Relaxed structures: CdHgZn3Te5

Films of CdHgZn3Te5 with (11-20) faces were cut to different thicknesses. Each has the bulk's composition, and bare surfaces. Indices refer to the conventional cell of the ordered crystal (R3m). The in-plane lattice was held at the bulk's, and all atoms relaxed.

CdHgZn3Te5 (R3m), relaxed in HSE06:
{"group": "R3m", "cell": {"a": 4.458, "c": 54.888}, "sites": [["Cd", "3a", 0, 0, 0.0983], ["Hg", "3a", 0, 0, 0.5031], ["Te", "3a", 0, 0, 0.1497], ["Te", "3a", 0, 0, 0.3484], ["Te", "3a", 0, 0, 0.5544], ["Te", "3a", 0, 0, 0.7452], ["Te", "3a", 0, 0, 0.9513], ["Zn", "3a", 0, 0, 0.2999], ["Zn", "3a", 0, 0, 0.6968], ["Zn", "3a", 0, 0, 0.9028]]}

CdHgZn3Te5 (R3m), relaxed in r2SCAN+D4:
{"group": "R3m", "cell": {"a": 4.419, "c": 54.621}, "sites": [["Cd", "3a", 0, 0, 0.9018], ["Hg", "3a", 0, 0, 0.4964], ["Te", "3a", 0, 0, 0.0485], ["Te", "3a", 0, 0, 0.2553], ["Te", "3a", 0, 0, 0.4451], ["Te", "3a", 0, 0, 0.6518], ["Te", "3a", 0, 0, 0.8505], ["Zn", "3a", 0, 0, 0.0969], ["Zn", "3a", 0, 0, 0.3035], ["Zn", "3a", 0, 0, 0.7001]]}

The (11-20) surface of CdHgZn3Te5 (R3m), 4.4 Å film, relaxed in HSE06:
20
Lattice="18.4761 -0.0043 0 -1.074 7.6469 0 0 0 15.2017" pbc="T T F"
Te 10.002 2.414 6.105
Te 13.361 5.694 6.142
Te 5.475 6.974 6.347
Te 17.542 1.076 6.376
Te 2.283 4.029 6.378
Cd 12.444 3.267 7.173
Zn 15.646 6.379 7.206
Hg 9.081 0.046 7.275
Zn 1.423 1.735 7.29
Zn 4.64 4.686 7.302
Zn 5.177 0.863 7.9
Hg 8.544 3.869 7.927
Zn 0.886 5.559 7.912
Zn 16.183 2.555 7.996
Cd 11.907 7.09 8.029
Te 2.82 0.205 8.824
Te 17.005 4.899 8.826
Te 6.012 3.151 8.855
Te 13.898 1.871 9.06
Te 9.465 6.238 9.097

The (11-20) surface of CdHgZn3Te5 (R3m), 4.4 Å film, relaxed in PBEsol:
20
Lattice="18.2793 0 0 -1.0608 7.5528 0 0 0 15.2017" pbc="T T F"
Te 9.912 2.385 6.096
Te 13.233 5.627 6.135
Te 5.41 6.883 6.35
Te 17.354 1.068 6.373
Te 2.253 3.982 6.379
Cd 12.32 3.23 7.189
Zn 15.48 6.307 7.218
Hg 8.986 0.047 7.286
Zn 1.4 1.719 7.3
Zn 4.58 4.627 7.314
Zn 5.111 0.85 7.888
Hg 8.456 3.823 7.916
Zn 0.869 5.495 7.902
Zn 16.011 2.531 7.984
Cd 11.79 7.007 8.013
Te 2.784 0.206 8.823
Te 16.824 4.845 8.829
Te 5.94 3.106 8.852
Te 13.763 1.851 9.067
Te 9.382 6.162 9.106

The (11-20) surface of CdHgZn3Te5 (R3m), 4.4 Å film, relaxed in r2SCAN:
20
Lattice="18.4555 0.0035 0 -1.0695 7.6153 0 0 0 15.2017" pbc="T T F"
Te 10.012 2.394 6.083
Te 13.364 5.687 6.131
Te 17.522 1.088 6.388
Te 2.278 4.012 6.392
Te 5.463 6.934 6.36
Cd 12.436 3.268 7.182
Zn 15.627 6.371 7.209
Hg 9.073 0.039 7.294
Zn 1.412 1.734 7.3
Zn 4.623 4.663 7.312
Zn 5.158 0.855 7.89
Hg 8.539 3.846 7.908
Zn 0.877 5.542 7.902
Zn 16.162 2.564 7.993
Cd 11.901 7.076 8.02
Te 2.813 0.204 8.81
Te 5.998 3.127 8.842
Te 16.987 4.896 8.813
Te 13.899 1.879 9.071
Te 9.478 6.202 9.119

The (11-20) surface of CdHgZn3Te5 (R3m), 4.4 Å film, relaxed in r2SCAN+D4:
20
Lattice="18.3846 0.0055 0 -1.0646 7.58 0 0 0 15.2017" pbc="T T F"
Te 9.976 2.379 6.07
Te 13.309 5.663 6.118
Te 5.444 6.907 6.349
Te 17.45 1.091 6.377
Te 2.268 3.997 6.38
Cd 12.39 3.251 7.181
Zn 15.565 6.344 7.206
Hg 9.045 0.032 7.297
Zn 1.405 1.727 7.299
Zn 4.608 4.642 7.31
Zn 5.14 0.852 7.892
Hg 8.512 3.822 7.904
Zn 0.873 5.517 7.903
Zn 16.097 2.554 7.995
Cd 11.858 7.041 8.021
Te 2.801 0.207 8.822
Te 16.918 4.881 8.824
Te 5.977 3.117 8.853
Te 13.842 1.873 9.083
Te 9.444 6.169 9.132

The (11-20) surface of CdHgZn3Te5 (R3m), 6.6 Å film, relaxed in HSE06:
30
Lattice="18.4761 -0.0043 0 -1.074 7.6469 0 0 0 17.4034" pbc="T T F"
Te 9.781 2.675 6.148
Te 13.286 5.832 6.182
Te 17.459 1.162 6.404
Te 2.148 4.155 6.415
Te 5.243 7.133 6.393
Cd 12.419 3.272 6.794
Hg 8.956 0.128 6.874
Zn 1.438 1.73 7.031
Zn 15.698 6.36 6.981
Zn 4.615 4.688 7.052
Te 2.783 0.214 8.702
Zn 5.461 0.539 8.702
Te 13.88 1.858 8.702
Zn 16.552 2.178 8.702
Te 6.01 3.204 8.702
Hg 8.947 3.529 8.702
Te 17.012 4.867 8.702
Zn 1.217 5.183 8.702
Te 9.45 6.349 8.702
Cd 12.299 6.708 8.702
Zn 1.438 1.73 10.373
Zn 4.615 4.688 10.351
Zn 15.698 6.36 10.422
Hg 8.956 0.128 10.529
Cd 12.419 3.272 10.609
Te 17.459 1.162 11
Te 2.148 4.155 10.989
Te 5.243 7.133 11.01
Te 13.286 5.832 11.222
Te 9.781 2.675 11.256

The (11-20) surface of CdHgZn3Te5 (R3m), 6.6 Å film, relaxed in PBEsol:
30
Lattice="18.2793 0 0 -1.0608 7.5528 0 0 0 17.4034" pbc="T T F"
Te 9.676 2.657 6.15
Te 13.155 5.778 6.189
Te 17.266 1.158 6.421
Te 2.119 4.106 6.434
Te 5.172 7.043 6.415
Cd 12.277 3.252 6.844
Hg 8.857 0.134 6.921
Zn 15.527 6.294 7.034
Zn 1.407 1.717 7.089
Zn 4.551 4.634 7.113
Te 2.761 0.196 8.702
Zn 5.404 0.516 8.702
Te 13.752 1.833 8.702
Zn 16.389 2.151 8.702
Te 5.956 3.141 8.702
Hg 8.86 3.465 8.702
Te 16.846 4.798 8.702
Zn 1.213 5.111 8.702
Te 9.383 6.26 8.702
Cd 12.204 6.611 8.702
Zn 1.407 1.717 10.315
Zn 4.551 4.634 10.29
Zn 15.527 6.294 10.369
Hg 8.857 0.134 10.483
Cd 12.277 3.252 10.559
Te 17.266 1.158 10.982
Te 2.119 4.106 10.97
Te 5.172 7.043 10.989
Te 13.155 5.778 11.215
Te 9.676 2.657 11.254

The (11-20) surface of CdHgZn3Te5 (R3m), 6.6 Å film, relaxed in r2SCAN:
30
Lattice="18.4555 0.0035 0 -1.0695 7.6153 0 0 0 17.4034" pbc="T T F"
Te 9.774 2.667 6.125
Te 13.297 5.823 6.172
Te 17.443 1.169 6.415
Te 2.144 4.135 6.427
Te 5.215 7.098 6.408
Cd 12.402 3.275 6.808
Hg 8.927 0.124 6.9
Zn 15.682 6.353 7.009
Zn 1.423 1.732 7.066
Zn 4.591 4.671 7.093
Te 2.776 0.209 8.702
Zn 5.44 0.544 8.702
Te 13.881 1.862 8.702
Zn 16.54 2.182 8.702
Te 6.01 3.188 8.702
Hg 8.989 3.478 8.702
Te 17 4.856 8.702
Zn 1.215 5.161 8.702
Te 9.47 6.32 8.702
Cd 12.318 6.677 8.702
Zn 1.423 1.732 10.337
Zn 4.591 4.671 10.31
Zn 15.682 6.353 10.395
Hg 8.927 0.124 10.504
Cd 12.402 3.275 10.595
Te 17.443 1.169 10.989
Te 2.144 4.135 10.976
Te 5.215 7.098 10.996
Te 13.297 5.823 11.231
Te 9.774 2.667 11.278

The (11-20) surface of CdHgZn3Te5 (R3m), 6.6 Å film, relaxed in r2SCAN+D4:
30
Lattice="18.3846 0.0055 0 -1.0646 7.58 0 0 0 17.4034" pbc="T T F"
Te 9.73 2.659 6.12
Te 13.242 5.8 6.167
Te 17.37 1.172 6.412
Te 2.133 4.123 6.424
Te 5.193 7.074 6.405
Cd 12.353 3.256 6.807
Hg 8.899 0.116 6.903
Zn 15.622 6.324 7.007
Zn 1.417 1.725 7.065
Zn 4.576 4.652 7.093
Te 2.766 0.211 8.702
Zn 5.422 0.545 8.702
Te 13.827 1.853 8.702
Zn 16.478 2.173 8.702
Te 5.991 3.178 8.702
Hg 8.962 3.448 8.702
Te 16.935 4.837 8.702
Zn 1.214 5.137 8.702
Te 9.441 6.286 8.702
Cd 12.282 6.637 8.702
Zn 1.417 1.725 10.338
Zn 4.576 4.652 10.311
Zn 15.622 6.324 10.396
Hg 8.899 0.116 10.501
Cd 12.353 3.256 10.597
Te 17.37 1.172 10.992
Te 2.133 4.123 10.979
Te 5.193 7.074 10.998
Te 13.242 5.8 11.236
Te 9.73 2.659 11.284

The (11-20) surface of CdHgZn3Te5 (R3m), 8.8 Å film, relaxed in HSE06:
40
Lattice="18.4761 -0.0043 0 -1.074 7.6469 0 0 0 19.6051" pbc="T T F"
Te 9.822 2.617 5.991
Te 13.325 5.795 6.053
Te 17.476 1.152 6.395
Te 2.133 4.158 6.4
Te 5.24 7.158 6.376
Cd 12.386 3.305 6.858
Hg 8.938 0.169 6.98
Zn 1.413 1.767 7.148
Zn 4.552 4.758 7.148
Zn 15.66 6.379 7.05
Hg 8.741 3.713 8.306
Cd 12.177 6.787 8.409
Zn 5.421 0.615 8.599
Zn 16.482 2.241 8.583
Zn 1.146 5.26 8.588
Te 2.757 0.261 8.8
Te 13.836 1.888 8.758
Te 5.943 3.267 8.772
Te 16.967 4.905 8.771
Te 9.381 6.406 8.812
Te 17.504 1.082 10.834
Te 9.918 2.582 10.794
Te 2.22 4.085 10.805
Te 13.299 5.712 10.847
Te 5.406 7.09 10.833
Zn 1.683 1.436 11.017
Zn 4.884 4.438 11.006
Zn 15.945 6.064 11.022
Cd 12.714 2.964 11.196
Hg 8.204 7.536 11.299
Zn 5.089 0.934 12.457
Zn 0.876 5.59 12.457
Zn 16.197 2.556 12.555
Hg 8.401 3.993 12.625
Cd 11.849 7.129 12.747
Te 2.67 0.335 13.205
Te 5.777 3.334 13.229
Te 16.939 4.976 13.21
Te 13.862 1.971 13.552
Te 9.285 6.44 13.614

The (11-20) surface of CdHgZn3Te5 (R3m), 8.8 Å film, relaxed in PBEsol:
40
Lattice="18.2793 0 0 -1.0608 7.5528 0 0 0 19.6051" pbc="T T F"
Te 9.726 2.596 5.998
Te 13.195 5.736 6.067
Te 17.284 1.149 6.43
Te 2.102 4.111 6.436
Te 5.164 7.071 6.416
Cd 12.246 3.286 6.919
Hg 8.831 0.186 7.031
Zn 15.486 6.313 7.105
Zn 1.385 1.753 7.21
Zn 4.489 4.704 7.212
Hg 8.66 3.648 8.327
Cd 12.066 6.698 8.416
Zn 5.361 0.597 8.628
Zn 16.318 2.216 8.609
Zn 1.137 5.19 8.613
Te 2.73 0.248 8.819
Te 13.703 1.867 8.779
Te 5.881 3.213 8.79
Te 16.793 4.844 8.788
Te 9.299 6.327 8.834
Te 17.323 1.067 10.818
Te 9.83 2.551 10.771
Te 2.199 4.025 10.786
Te 13.173 5.643 10.826
Te 5.351 6.99 10.815
Zn 1.668 1.413 10.992
Zn 4.831 4.374 10.977
Zn 15.788 5.992 10.997
Cd 12.597 2.921 11.189
Hg 8.13 7.425 11.278
Zn 5.019 0.927 12.394
Zn 0.855 5.53 12.396
Zn 16.016 2.536 12.5
Hg 8.301 3.963 12.574
Cd 11.715 7.062 12.686
Te 2.632 0.335 13.169
Te 5.694 3.294 13.19
Te 16.754 4.925 13.175
Te 13.725 1.959 13.538
Te 9.196 6.373 13.607

The (11-20) surface of CdHgZn3Te5 (R3m), 8.8 Å film, relaxed in r2SCAN:
40
Lattice="18.4555 0.0035 0 -1.0695 7.6153 0 0 0 19.6051" pbc="T T F"
Te 9.832 2.585 5.953
Te 13.336 5.778 6.043
Te 17.461 1.159 6.416
Te 2.124 4.144 6.421
Te 5.221 7.129 6.403
Cd 12.37 3.305 6.88
Hg 8.92 0.167 7.032
Zn 15.642 6.369 7.073
Zn 1.401 1.77 7.18
Zn 4.525 4.747 7.182
Hg 8.722 3.719 8.234
Cd 12.18 6.752 8.401
Zn 5.406 0.613 8.617
Zn 16.473 2.239 8.599
Zn 1.144 5.239 8.604
Te 2.752 0.26 8.803
Te 13.839 1.884 8.763
Te 5.929 3.253 8.77
Te 16.954 4.893 8.77
Te 9.391 6.378 8.854
Te 17.488 1.086 10.835
Te 9.926 2.57 10.751
Te 2.217 4.068 10.802
Te 13.304 5.692 10.842
Te 5.394 7.061 10.835
Zn 1.678 1.431 11.001
Zn 4.872 4.421 10.988
Zn 15.938 6.047 11.006
Cd 12.715 2.944 11.204
Hg 8.187 7.526 11.371
Zn 5.06 0.939 12.424
Zn 0.866 5.578 12.425
Zn 16.177 2.561 12.532
Hg 8.385 3.975 12.574
Cd 11.835 7.112 12.726
Te 2.658 0.337 13.184
Te 5.756 3.321 13.202
Te 16.926 4.966 13.189
Te 13.871 1.97 13.562
Te 9.297 6.393 13.652

The (11-20) surface of CdHgZn3Te5 (R3m), 8.8 Å film, relaxed in r2SCAN+D4:
40
Lattice="18.3846 0.0055 0 -1.0646 7.58 0 0 0 19.6051" pbc="T T F"
Te 9.795 2.57 5.948
Te 13.283 5.751 6.039
Te 17.391 1.159 6.416
Te 2.113 4.131 6.419
Te 5.203 7.103 6.404
Cd 12.321 3.287 6.89
Hg 8.891 0.162 7.05
Zn 15.581 6.34 7.078
Zn 1.395 1.763 7.186
Zn 4.508 4.729 7.187
Hg 8.686 3.703 8.222
Cd 12.134 6.716 8.397
Zn 5.388 0.613 8.617
Zn 16.411 2.23 8.601
Zn 1.141 5.216 8.604
Te 2.742 0.261 8.81
Te 13.786 1.874 8.772
Te 5.908 3.242 8.776
Te 16.889 4.873 8.776
Te 9.359 6.346 8.872
Te 9.891 2.556 10.733
Te 17.421 1.083 10.829
Te 2.21 4.051 10.795
Te 13.254 5.664 10.833
Te 5.376 7.032 10.829
Zn 1.673 1.426 11.001
Zn 4.855 4.403 10.988
Zn 15.879 6.02 11.005
Cd 12.667 2.926 11.208
Hg 8.153 7.493 11.383
Zn 5.04 0.939 12.418
Zn 0.863 5.553 12.419
Zn 16.113 2.55 12.527
Hg 8.359 3.952 12.555
Cd 11.789 7.077 12.715
Te 2.645 0.341 13.186
Te 5.735 3.313 13.201
Te 16.858 4.949 13.189
Te 13.815 1.961 13.566
Te 9.263 6.36 13.657
